Relaxed structures: Li2MgMn3O8

Biaxial strain was applied to Li2MgMn3O8 in the (0001) plane. Positive strain is tensile. Indices refer to the conventional cell of the ordered crystal (R-3m). The atoms and the rest of the lattice relaxed, so that the only stress is the imposed one.

Li2MgMn3O8 (R-3m), -0.8% biaxial strain in the (0001) plane, spin-polarized, relaxed in PBE (VASP):
{"group": "R-3m", "cell": {"a": 5.729, "c": 14.724}, "sites": [["Li", "6c", 0, 0, 0.1161], ["Mg", "3b", 0, 0, 0.5], ["Mn", "9e", 0, 0.5, 0], ["O", "6c", 0, 0, 0.2633], ["O", "18h", 0.0283, 0.5141, 0.2617]]}

Li2MgMn3O8 (R-3m), -1.6% biaxial strain in the (0001) plane, spin-polarized, relaxed in PBE (VASP):
{"group": "R-3m", "cell": {"a": 5.683, "c": 14.789}, "sites": [["Li", "6c", 0, 0, 0.1174], ["Mg", "3b", 0, 0, 0.5], ["Mn", "9e", 0, 0.5, 0], ["O", "6c", 0, 0, 0.2633], ["O", "18h", 0.0271, 0.5136, 0.2616]]}

Li2MgMn3O8 (R-3m), -2.4% biaxial strain in the (0001) plane, spin-polarized, relaxed in PBE (VASP):
{"group": "R-3m", "cell": {"a": 5.636, "c": 14.853}, "sites": [["Li", "6c", 0, 0, 0.1189], ["Mg", "3b", 0, 0, 0.5], ["Mn", "9e", 0, 0.5, 0], ["O", "6c", 0, 0, 0.2632], ["O", "18h", 0.0259, 0.5129, 0.2614]]}

Li2MgMn3O8 (R-3m), -2.4% biaxial strain in the (0001) plane, other dimensions held, spin-polarized, relaxed in PBE (VASP):
{"group": "R-3m", "cell": {"a": 5.636, "c": 14.661}, "sites": [["Li", "6c", 0, 0, 0.1195], ["Mg", "3b", 0, 0, 0.5], ["Mn", "9e", 0, 0.5, 0], ["O", "6c", 0, 0, 0.2623], ["O", "18h", 0.0253, 0.5127, 0.261]]}
